Relaxed structures: LaH3

In LaH3, every H atom was replaced by Mg or Cl. Each began in the structure of LaH3, and the atoms and the lattice relaxed within its symmetry.

LaH3 (Fm-3m), relaxed in r2SCAN (VASP):
{"group": "Fm-3m", "cell": {"a": 5.564}, "sites": [["H", "4b", 0, 0, 0.5], ["H", "8c", 0.25, 0.25, 0.25], ["La", "4a", 0, 0, 0]]}

LaH3 (Fm-3m), relaxed in PBE+D3 (GPAW):
{"group": "Fm-3m", "cell": {"a": 5.515}, "sites": [["H", "4b", 0, 0, 0.5], ["H", "8c", 0.25, 0.25, 0.25], ["La", "4a", 0, 0, 0]]}

LaH3 (Fm-3m), relaxed in SCAN (GPAW):
{"group": "Fm-3m", "cell": {"a": 5.567}, "sites": [["H", "4b", 0, 0, 0.5], ["H", "8c", 0.25, 0.25, 0.25], ["La", "4a", 0, 0, 0]]}

LaH3 (Fm-3m), relaxed in PBE (SIESTA):
{"group": "Fm-3m", "cell": {"a": 5.577}, "sites": [["H", "4b", 0, 0, 0.5], ["H", "8c", 0.25, 0.25, 0.25], ["La", "4a", 0, 0, 0]]}

LaMg3 (Fm-3m), relaxed in r2SCAN (VASP):
{"group": "Fm-3m", "cell": {"a": 7.488}, "sites": [["La", "4a", 0, 0, 0], ["Mg", "4b", 0, 0, 0.5], ["Mg", "8c", 0.25, 0.25, 0.25]]}

LaMg3 (Fm-3m), relaxed in PBE+D3 (GPAW):
{"group": "Fm-3m", "cell": {"a": 7.432}, "sites": [["La", "4a", 0, 0, 0], ["Mg", "4b", 0, 0, 0.5], ["Mg", "8c", 0.25, 0.25, 0.25]]}

LaMg3 (Fm-3m), relaxed in SCAN (GPAW):
{"group": "Fm-3m", "cell": {"a": 7.495}, "sites": [["La", "4a", 0, 0, 0], ["Mg", "4b", 0, 0, 0.5], ["Mg", "8c", 0.25, 0.25, 0.25]]}

LaCl3 (Fm-3m), unstable to distortion according to a learned potential, relaxed in r2SCAN (VASP):
{"group": "Fm-3m", "cell": {"a": 7.107}, "sites": [["Cl", "4b", 0, 0, 0.5], ["Cl", "8c", 0.25, 0.25, 0.25], ["La", "4a", 0, 0, 0]]}

LaCl3 (Fm-3m), unstable to distortion according to a learned potential, relaxed in PBEsol (Quantum ESPRESSO):
{"group": "Fm-3m", "cell": {"a": 6.997}, "sites": [["Cl", "4b", 0, 0, 0.5], ["Cl", "8c", 0.25, 0.25, 0.25], ["La", "4a", 0, 0, 0]]}

LaCl3 (Fm-3m), unstable to distortion according to a learned potential, relaxed in PBE+D3 (GPAW):
{"group": "Fm-3m", "cell": {"a": 7.099}, "sites": [["Cl", "4b", 0, 0, 0.5], ["Cl", "8c", 0.25, 0.25, 0.25], ["La", "4a", 0, 0, 0]]}

LaCl3 (Fm-3m), unstable to distortion according to a learned potential, relaxed in SCAN (GPAW):
{"group": "Fm-3m", "cell": {"a": 7.106}, "sites": [["Cl", "4b", 0, 0, 0.5], ["Cl", "8c", 0.25, 0.25, 0.25], ["La", "4a", 0, 0, 0]]}

LaCl3 (Fm-3m), unstable to distortion according to a learned potential, relaxed in PBE (SIESTA):
{"group": "Fm-3m", "cell": {"a": 7.164}, "sites": [["Cl", "4b", 0, 0, 0.5], ["Cl", "8c", 0.25, 0.25, 0.25], ["La", "4a", 0, 0, 0]]}
